Ti2Nb2C3 (C2/m)

The starting structure is a calculated one from the Alexandria database (agm003304309).

Method
Our DFT code relaxed the cell in r2SCAN, with our DFT code's soft PAW datasets, plane waves to 500 eV, Gaussian smearing of 0.1 eV. That geometry also served for the hybrid HSE06 (our DFT code). A copy was also relaxed with PBEsol (our DFT code) and the machine-learned potential PET-OMat-S.

Computing times, on virtual CPUs of a shared AMD EPYC server
Method | k-points | One run
r2SCAN (our DFT code) | 13×13×7 | 2 min on 1 CPU
r2SCAN (VASP) | 13×13×7 | not given
PBEsol (our DFT code) | 13×13×7 | 68 s on 1 CPU
v2-sregTM (VASP) | 13×13×7 | not given
r2SCAN+SOC (our DFT code) | 13×13×7 | 2.4 min on 2 CPUs
HSE06 (our DFT code) | 12×12×7 | 82 s on 8 CPUs
PET-OMat-S | n/a | under 1 s on 1 CPU
PBEsol+DMFT (w2dynamics) | 12×12×6 | not given
One run is the wall time to compute the 7-atom cell from scratch, at fixed geometry with those k-points, plus any analysis of its bands, orbitals and charges, which differs between methods. DMFT's k-points and times are for primitive cells, which can have fewer atoms, and one run covers its bands and all the iterations of its loop.

The formation energy's elemental references include diamond-cubic C. HSE06 tends to make a metal's bands too wide and its moments too large, so a GGA is often nearer to measurement. The density of states is a broadened average over interpolated bands, and can be 20% or more from the value at the Fermi level itself.

Structure
The crystal is monoclinic (C2/m). Its primitive cell in POSCAR format:
Ti2Nb2C3
1.0
5.0943 -1.5584 -0.0009
5.0943 1.5584 -0.0009
-0.8924 0 5.3094
C Ti Nb
3 2 2
Direct
0 0 0
0.2502 0.2502 0.7534
0.7498 0.7498 0.2466
0.3735 0.3735 0.1106
0.6265 0.6265 0.8894
0.1312 0.1312 0.3662
0.8688 0.8688 0.6338

Stability
At 0 K, PBEsol finds no imaginary vibration at the zone centre.

Properties
Property | r2SCAN | HSE06 | PBEsol | PET-OMat-S
Formation energy (eV/atom) | −0.869 | n/a | −0.794 | −0.732
Volume per atom (Å³) | 12.04 | n/a | 11.77 | 12.14
Bulk modulus (GPa) | n/a | n/a | 225 | 212
Density of states at E_F (states/eV per atom) | 0.36 | 0.28 | 0.38 | n/a
Shear modulus (GPa) | n/a | n/a | 135 | 126
Debye temperature from elasticity (K) | n/a | n/a | 668 | 649
Highest phonon at Γ (cm⁻¹) | n/a | n/a | 695 | 666

It has no band gap in r2SCAN, and the states at the Fermi level are mainly Nb d and Ti d. It has none in HSE06 either. Dynamical mean-field theory (PBEsol+DMFT in w2dynamics; U = 3 eV and J = 0.48 eV on Nb d; U = 3.7 eV and J = 0.57 eV on Ti d) describes the paramagnet at 600 K. Such results depend on U and J. The paramagnet is a Fermi liquid. It has a mass enhancement of 1.1 and no large unscreened d moment.